Relaxed structures: ScAuGa

The amount of Zn in ScAuGa was varied, by putting it in place of one Ga atom in cells of 27 and 18 atoms. In each cell the atoms and the lattice relaxed.

ScAuGa (P-62m), relaxed in r2SCAN+SOC:
{"group": "P-62m", "cell": {"a": 7.285, "c": 3.545}, "sites": [["Au", "1a", 0, 0, 0], ["Au", "2d", "1/3", "2/3", 0.5], ["Ga", "3g", 0, 0.2723, 0.5], ["Sc", "3f", 0, 0.6064, 0]]}

Zn substituting for Ga in ScAuGa (P-62m), 11.1% Zn, relaxed in r2SCAN:
27
Lattice="7.3295 0.0054 3.5125 -3.66 6.3394 3.5124 -3.6694 -6.3449 3.5125" pbc="T T T"
Au 0.011 -0.018 0.036
Ga -1.013 -1.746 1.75
Ga 2.019 0.005 1.75
Zn -1.021 1.769 1.738
Sc -2.237 -3.857 3.528
Sc 1.446 -2.505 3.512
Sc -2.866 0.016 3.494
Au 0.007 -0.012 3.46
Sc 4.459 0.009 3.528
Sc 1.419 2.49 3.494
Sc -2.207 3.823 3.489
Ga -0.987 1.709 5.223
Ga 2.666 -4.618 5.336
Au 0.001 -4.221 5.275
Au -3.655 -2.103 5.258
Au 3.655 -2.112 5.275
Ga -0.99 -1.712 5.259
Ga -5.324 0.002 5.285
Ga 1.977 0.002 5.259
Au -3.663 2.112 5.272
Au 3.649 2.114 5.258
Au 0.002 4.228 5.272
Ga 2.661 4.612 5.285
Sc 1.434 -2.483 7.048
Sc -2.863 0.003 7.027
Au -0.005 0.009 7.045
Sc 1.428 2.481 7.027

Zn substituting for Ga in ScAuGa (P-62m), 11.1% Zn, relaxed in PBEsol:
27
Lattice="7.3083 0.0038 3.4544 -3.6508 6.3234 3.4544 -3.6575 -6.3273 3.4544" pbc="T T T"
Au 0.008 -0.014 0.042
Ga -1.016 -1.756 1.723
Ga 2.029 0.002 1.723
Zn -1.026 1.777 1.71
Sc -2.853 0.018 3.435
Au 0.004 -0.007 3.397
Sc 1.411 2.48 3.435
Sc -2.206 3.822 3.433
Sc -2.237 -3.854 3.47
Sc 1.438 -2.49 3.452
Sc 4.456 0.01 3.47
Ga -0.99 1.714 5.14
Ga 2.654 -4.598 5.243
Au 0.002 -4.21 5.185
Au -3.645 -2.095 5.171
Au 3.645 -2.107 5.185
Ga -0.992 -1.717 5.167
Ga -5.301 0.001 5.201
Ga 1.983 0.001 5.167
Au -3.652 2.104 5.187
Au 3.637 2.109 5.171
Au 0.003 4.215 5.187
Ga 2.649 4.591 5.201
Sc 1.427 -2.472 6.931
Sc -2.848 0.001 6.911
Au -0.004 0.007 6.927
Sc 1.423 2.467 6.911

Zn substituting for Ga in ScAuGa (P-62m), 11.1% Zn, relaxed in HSE06:
27
Lattice="7.3762 0.0032 3.4795 -3.6853 6.3831 3.4793 -3.6909 -6.3864 3.4795" pbc="T T T"
Au 0.01 -0.018 0.064
Ga -1.031 -1.78 1.734
Ga 2.057 0.003 1.734
Zn -1.041 1.803 1.722
Au 0.007 -0.012 3.399
Sc -2.261 -3.893 3.497
Sc 1.453 -2.516 3.476
Sc -2.88 0.019 3.458
Sc 4.502 0.012 3.497
Sc 1.423 2.503 3.458
Sc -2.23 3.862 3.462
Au 0.006 -4.247 5.221
Au -3.677 -2.106 5.207
Au 3.675 -2.129 5.221
Ga -0.995 -1.724 5.193
Ga 1.991 0 5.193
Ga -0.993 1.719 5.165
Au -3.687 2.122 5.229
Au 3.662 2.132 5.207
Au 0.006 4.254 5.229
Ga 2.685 -4.651 5.293
Ga -5.357 0.003 5.25
Ga 2.676 4.641 5.25
Sc 1.435 -2.485 6.98
Sc -2.861 0.003 6.961
Au -0.003 0.005 6.978
Sc 1.428 2.479 6.961

Zn substituting for Ga in ScAuGa (P-62m), 16.7% Zn, relaxed in r2SCAN:
{"group": "Amm2", "cell": {"a": 7.031, "b": 12.697, "c": 7.31}, "sites": [["Au", "4c", 0.2536, 0, 0.0013], ["Au", "4d", 0, 0.1669, 0.4989], ["Au", "4e", 0.5, 0.1671, 0.5001], ["Ga", "2b", 0.5, 0, 0.7268], ["Ga", "4d", 0, 0.1351, 0.1331], ["Ga", "4e", 0.5, 0.1374, 0.1387], ["Sc", "4c", 0.2475, 0, 0.3962], ["Sc", "8f", 0.2481, 0.195, 0.8026], ["Zn", "2a", 0, 0, 0.7262]]}

Zn substituting for Ga in ScAuGa (P-62m), 16.7% Zn, relaxed in PBEsol:
{"group": "Amm2", "cell": {"a": 6.923, "b": 12.65, "c": 7.288}, "sites": [["Au", "4c", 0.2524, 0, 0.001], ["Au", "4d", 0, 0.1671, 0.4991], ["Au", "4e", 0.5, 0.1671, 0.5], ["Ga", "2b", 0.5, 0, 0.726], ["Ga", "4d", 0, 0.1362, 0.1347], ["Ga", "4e", 0.5, 0.1378, 0.1388], ["Sc", "4c", 0.2475, 0, 0.3953], ["Sc", "8f", 0.2482, 0.1946, 0.803], ["Zn", "2a", 0, 0, 0.7242]]}

Zn substituting for Ga in ScAuGa (P-62m), 16.7% Zn, relaxed in r2SCAN+SOC:
{"group": "Amm2", "cell": {"a": 7.084, "b": 12.621, "c": 7.269}, "sites": [["Au", "4c", 0.2537, 0, 0.0015], ["Au", "4d", 0, 0.167, 0.4986], ["Au", "4e", 0.5, 0.1672, 0.5001], ["Ga", "2b", 0.5, 0, 0.7285], ["Ga", "4d", 0, 0.1342, 0.1322], ["Ga", "4e", 0.5, 0.1366, 0.1379], ["Sc", "4c", 0.2474, 0, 0.3984], ["Sc", "8f", 0.2479, 0.1959, 0.8015], ["Zn", "2a", 0, 0, 0.728]]}

Zn substituting for Ga in ScAuGa (P-62m), 16.7% Zn, relaxed in HSE06:
{"group": "Amm2", "cell": {"a": 6.991, "b": 12.759, "c": 7.349}, "sites": [["Au", "4c", 0.2543, 0, 0.0018], ["Au", "4d", 0, 0.1673, 0.4984], ["Au", "4e", 0.5, 0.1672, 0.5001], ["Ga", "2b", 0.5, 0, 0.7266], ["Ga", "4d", 0, 0.1353, 0.1335], ["Ga", "4e", 0.5, 0.1378, 0.1391], ["Sc", "4c", 0.2477, 0, 0.3948], ["Sc", "8f", 0.2482, 0.1943, 0.8031], ["Zn", "2a", 0, 0, 0.7255]]}
